Hexagonal Co3Cd3Al7 from first principles

The starting structure is that of Mn3Al10 (P63/mmc), with Mn replaced by Co, and the Al on one of its sites replaced by Cd.

Method
VASP relaxed the atoms and the lattice in PBE, with PBE PAW potentials (Al, Co, Cd), a 520 eV cutoff, Gaussian smearing of 0.1 eV and 4×4×4 k-points along the computed cell's own vectors. The spins are collinear and spin–orbit coupling is left out, so no moment has an orbital part. An atom's moment is the part within a sphere round it, so the atoms' moments needn't add up to the cell's. In a test, a search of spin orders like the one below ended with antiparallel spins for three in four known antiferromagnets, and with parallel ones for seven in eight ferromagnets.

Computing times, on virtual CPUs of a shared Intel Xeon server
Method | k-points | Work | Runs | Total CPU time
PBE (VASP) | 4×4×4 | 1 cell of 26 atoms, relaxed | 5 | 3.8 h
A total includes any relaxation, mostly from another method's geometry, and further runs for band edges, spin states, other properties or references, whose cells and meshes can differ.

The PBE formation energy is against the pure elements, each relaxed by the same method, and has no fitted corrections. In a test on known compounds, such values lay typically 0.05 eV per atom from measured enthalpies, and over 0.18 in one case of ten. It doesn't show whether the crystal is stable against other compounds.

Structure
The crystal is hexagonal, P63/mmc (No. 194), with a = 7.907 Å, c = 7.613 Å. These and the sites are of the conventional cell, and the computed one has 26 atoms.

Element | Site | Position | Spin moment in PBE (μB)
Al | 2a | 0, 0, 0 | −0.01
Al | 12k | 0.3834, 0.1917, 0.0649 | 0.00
Co | 6h | 0.1135, 0.2269, 1/4 | 0.26
Cd | 6h | 0.0774, 0.5387, 1/4 | 0.00

Results
Property | Method and value
Net spin moment of the 26-atom cell | PBE gives 1.47 μB
Formation energy | PBE gives −0.134 eV/atom
Volume | PBE gives 15.85 Å³ per atom

In PBE the state given has parallel spins, and no gap or one of under 0.1 eV. Its spins started with sizes of 2.5 μB on Co. The crystal was first relaxed from a start with parallel spins, and two other patterns of signs were then tried at that geometry. The first state is the one given. The nearest other had no atom with a moment of 0.1 μB or more, with a net moment of 0.00 μB for this cell, and lay 5 meV per atom of Co above it. So small a difference leaves the true order open. The relaxation kept the symmetry of the atoms and their starting spins. Any distortions of under 0.02 Å were then averaged out.